Relaxed structures: LiO2Br

Biaxial strain was applied to LiO2Br in the (001) plane. Positive strain is tensile. The atoms and the rest of the lattice relaxed, so that the only stress is the imposed one.

LiO2Br (P42/ncm), relaxed in HSE06+D3 (VASP):
{"group": "P4_2/ncm", "origin": 2, "cell": {"a": 4.841, "c": 9.775}, "sites": [["Br", "4e", 0.25, 0.25, 0.4523], ["Li", "4b", 0.25, 0.75, 0.25], ["O", "8i", 0.0494, 0.0494, 0.3446]]}

LiO2Br (P42/ncm), relaxed in LDA (SIESTA) (doubtful: it relaxed to a cell whose proportions differ from the given one's by over 8%):
{"group": "P4_2/ncm", "origin": 2, "cell": {"a": 4.748, "c": 8.744}, "sites": [["Br", "4e", 0.25, 0.25, 0.4879], ["Li", "4b", 0.25, 0.75, 0.25], ["O", "8i", 0.0495, 0.0495, 0.3482]]}

LiO2Br (P42/ncm), -2.4% biaxial strain in the (001) plane, relaxed in HSE06+D3 (VASP):
{"group": "P4_2/ncm", "origin": 2, "cell": {"a": 4.722, "c": 10.172}, "sites": [["Br", "4e", 0.25, 0.25, 0.4497], ["Li", "4b", 0.25, 0.75, 0.25], ["O", "8i", 0.0441, 0.0441, 0.3466]]}

LiO2Br (P42/ncm), -2.4% biaxial strain in the (001) plane, relaxed in rev-vdW-DF2 (VASP):
{"group": "P4_2/ncm", "origin": 2, "cell": {"a": 4.731, "c": 9.936}, "sites": [["Br", "4e", 0.25, 0.25, 0.4601], ["Li", "4b", 0.25, 0.75, 0.25], ["O", "8i", 0.0409, 0.0409, 0.3488]]}

LiO2Br (P42/ncm), -2.4% biaxial strain in the (001) plane, relaxed in r2SCAN+D3(BJ) (VASP):
{"group": "P4_2/ncm", "origin": 2, "cell": {"a": 4.763, "c": 9.668}, "sites": [["Br", "4e", 0.25, 0.25, 0.4574], ["Li", "4b", 0.25, 0.75, 0.25], ["O", "8i", 0.0449, 0.0449, 0.3456]]}

LiO2Br (P42/ncm), -2.4% biaxial strain in the (001) plane, relaxed in LDA (SIESTA) (doubtful: it relaxed to a cell whose proportions differ from the given one's by over 8%):
{"group": "P4_2/ncm", "origin": 2, "cell": {"a": 4.634, "c": 9.068}, "sites": [["Br", "4e", 0.25, 0.25, 0.4888], ["Li", "4b", 0.25, 0.75, 0.25], ["O", "8i", 0.0457, 0.0457, 0.3524]]}

LiO2Br (P42/ncm), -1.2% biaxial strain in the (001) plane, relaxed in HSE06+D3 (VASP):
{"group": "P4_2/ncm", "origin": 2, "cell": {"a": 4.78, "c": 9.975}, "sites": [["Br", "4e", 0.25, 0.25, 0.4511], ["Li", "4b", 0.25, 0.75, 0.25], ["O", "8i", 0.0468, 0.0468, 0.3458]]}

LiO2Br (P42/ncm), -1.2% biaxial strain in the (001) plane, relaxed in rev-vdW-DF2 (VASP):
{"group": "P4_2/ncm", "origin": 2, "cell": {"a": 4.789, "c": 9.762}, "sites": [["Br", "4e", 0.25, 0.25, 0.4609], ["Li", "4b", 0.25, 0.75, 0.25], ["O", "8i", 0.0436, 0.0436, 0.3475]]}

LiO2Br (P42/ncm), -1.2% biaxial strain in the (001) plane, relaxed in r2SCAN+D3(BJ) (VASP):
{"group": "P4_2/ncm", "origin": 2, "cell": {"a": 4.822, "c": 9.425}, "sites": [["Br", "4e", 0.25, 0.25, 0.4594], ["Li", "4b", 0.25, 0.75, 0.25], ["O", "8i", 0.0479, 0.0479, 0.3442]]}

LiO2Br (P42/ncm), -1.2% biaxial strain in the (001) plane, relaxed in LDA (SIESTA) (doubtful: it relaxed to a cell whose proportions differ from the given one's by over 8%):
{"group": "P4_2/ncm", "origin": 2, "cell": {"a": 4.691, "c": 8.899}, "sites": [["Br", "4e", 0.25, 0.25, 0.4886], ["Li", "4b", 0.25, 0.75, 0.25], ["O", "8i", 0.0479, 0.0479, 0.3504]]}

LiO2Br (P42/ncm), +1.2% biaxial strain in the (001) plane, relaxed in HSE06+D3 (VASP):
{"group": "P4_2/ncm", "origin": 2, "cell": {"a": 4.896, "c": 9.621}, "sites": [["Br", "4e", 0.25, 0.25, 0.4525], ["Li", "4b", 0.25, 0.75, 0.25], ["O", "8i", 0.0517, 0.0517, 0.3432]]}

LiO2Br (P42/ncm), +1.2% biaxial strain in the (001) plane, relaxed in rev-vdW-DF2 (VASP):
{"group": "P4_2/ncm", "origin": 2, "cell": {"a": 4.905, "c": 9.42}, "sites": [["Br", "4e", 0.25, 0.25, 0.4617], ["Li", "4b", 0.25, 0.75, 0.25], ["O", "8i", 0.0486, 0.0486, 0.3442]]}

LiO2Br (P42/ncm), +1.2% biaxial strain in the (001) plane, relaxed in r2SCAN+D3(BJ) (VASP):
{"group": "P4_2/ncm", "origin": 2, "cell": {"a": 4.939, "c": 9.075}, "sites": [["Br", "4e", 0.25, 0.25, 0.4601], ["Li", "4b", 0.25, 0.75, 0.25], ["O", "8i", 0.0526, 0.0526, 0.3406]]}

LiO2Br (P42/ncm), +1.2% biaxial strain in the (001) plane, relaxed in LDA (SIESTA) (doubtful: it relaxed to a cell whose proportions differ from the given one's by over 8%):
{"group": "P4_2/ncm", "origin": 2, "cell": {"a": 4.805, "c": 8.601}, "sites": [["Br", "4e", 0.25, 0.25, 0.4867], ["Li", "4b", 0.25, 0.75, 0.25], ["O", "8i", 0.0511, 0.0511, 0.3458]]}

LiO2Br (P42/ncm), +2.4% biaxial strain in the (001) plane, relaxed in HSE06+D3 (VASP) (doubtful: two programs disagree under rev-vdW-DF2):
{"group": "P4_2/ncm", "origin": 2, "cell": {"a": 4.954, "c": 9.463}, "sites": [["Br", "4e", 0.25, 0.25, 0.4525], ["Li", "4b", 0.25, 0.75, 0.25], ["O", "8i", 0.0538, 0.0538, 0.3415]]}

LiO2Br (P42/ncm), +2.4% biaxial strain in the (001) plane, relaxed in rev-vdW-DF2 (VASP) (doubtful: two programs disagree under rev-vdW-DF2):
{"group": "P4_2/ncm", "origin": 2, "cell": {"a": 4.963, "c": 9.269}, "sites": [["Br", "4e", 0.25, 0.25, 0.4613], ["Li", "4b", 0.25, 0.75, 0.25], ["O", "8i", 0.0508, 0.0508, 0.3423]]}

LiO2Br (P42/ncm), +2.4% biaxial strain in the (001) plane, relaxed in r2SCAN+D3(BJ) (VASP) (doubtful: two programs disagree under rev-vdW-DF2):
{"group": "P4_2/ncm", "origin": 2, "cell": {"a": 4.998, "c": 8.946}, "sites": [["Br", "4e", 0.25, 0.25, 0.4591], ["Li", "4b", 0.25, 0.75, 0.25], ["O", "8i", 0.0545, 0.0545, 0.3384]]}

LiO2Br (P42/ncm), +2.4% biaxial strain in the (001) plane, relaxed in LDA (SIESTA) (doubtful: it relaxed to a cell whose proportions differ from the given one's by over 8%):
{"group": "P4_2/ncm", "origin": 2, "cell": {"a": 4.862, "c": 8.477}, "sites": [["Br", "4e", 0.25, 0.25, 0.4849], ["Li", "4b", 0.25, 0.75, 0.25], ["O", "8i", 0.0526, 0.0526, 0.3434]]}

LiO2Br (P42/ncm), +2.4% biaxial strain in the (001) plane, other dimensions held, relaxed in HSE06+D3 (VASP):
{"group": "P4_2/ncm", "origin": 2, "cell": {"a": 4.954, "c": 9.795}, "sites": [["Br", "4e", 0.25, 0.25, 0.4473], ["Li", "4b", 0.25, 0.75, 0.25], ["O", "8i", 0.0529, 0.0529, 0.341]]}

LiO2Br (P42/ncm), +2.4% biaxial strain in the (001) plane, other dimensions held, relaxed in rev-vdW-DF2 (VASP):
{"group": "P4_2/ncm", "origin": 2, "cell": {"a": 4.963, "c": 9.582}, "sites": [["Br", "4e", 0.25, 0.25, 0.4562], ["Li", "4b", 0.25, 0.75, 0.25], ["O", "8i", 0.0493, 0.0493, 0.3426]]}

LiO2Br (P42/ncm), +2.4% biaxial strain in the (001) plane, other dimensions held, relaxed in r2SCAN+D3(BJ) (VASP):
{"group": "P4_2/ncm", "origin": 2, "cell": {"a": 4.998, "c": 9.266}, "sites": [["Br", "4e", 0.25, 0.25, 0.4542], ["Li", "4b", 0.25, 0.75, 0.25], ["O", "8i", 0.0532, 0.0532, 0.339]]}

LiO2Br (P42/ncm), +2.4% biaxial strain in the (001) plane, other dimensions held, relaxed in LDA (SIESTA) (doubtful: it relaxed to a cell whose proportions differ from the given one's by over 8%):
{"group": "P4_2/ncm", "origin": 2, "cell": {"a": 4.862, "c": 8.747}, "sites": [["Br", "4e", 0.25, 0.25, 0.4803], ["Li", "4b", 0.25, 0.75, 0.25], ["O", "8i", 0.0508, 0.0508, 0.3453]]}
